Relaxed structures: ReO3

Biaxial strain was applied to ReO3 in the (110) plane. Positive strain is tensile. The atoms and the rest of the lattice relaxed, so that the only stress is the imposed one.

ReO3 (Pm-3m), +0.5% biaxial strain in the (110) plane, relaxed in PBEsol (VASP):
{"group": "Cmmm", "cell": {"a": 5.306, "b": 5.355, "c": 3.786}, "sites": [["O", "2d", 0, 0, 0.5], ["O", "4e", 0.25, 0.25, 0], ["Re", "2a", 0, 0, 0]]}

ReO3 (Pm-3m), +1% biaxial strain in the (110) plane, relaxed in PBEsol (VASP):
{"group": "Cmmm", "cell": {"a": 5.285, "b": 5.381, "c": 3.805}, "sites": [["O", "2d", 0, 0, 0.5], ["O", "4e", 0.25, 0.25, 0], ["Re", "2a", 0, 0, 0]]}

ReO3 (Pm-3m), +1.5% biaxial strain in the (110) plane, relaxed in PBEsol (VASP):
{"group": "Cmmm", "cell": {"a": 5.263, "b": 5.408, "c": 3.824}, "sites": [["O", "2d", 0, 0, 0.5], ["O", "4e", 0.25, 0.25, 0], ["Re", "2a", 0, 0, 0]]}

ReO3 (Pm-3m), +1.5% biaxial strain in the (110) plane, other dimensions held, relaxed in PBEsol (VASP):
{"group": "Cmmm", "cell": {"a": 5.328, "b": 5.408, "c": 3.824}, "sites": [["O", "2d", 0, 0, 0.5], ["O", "4e", 0.25, 0.25, 0], ["Re", "2a", 0, 0, 0]]}
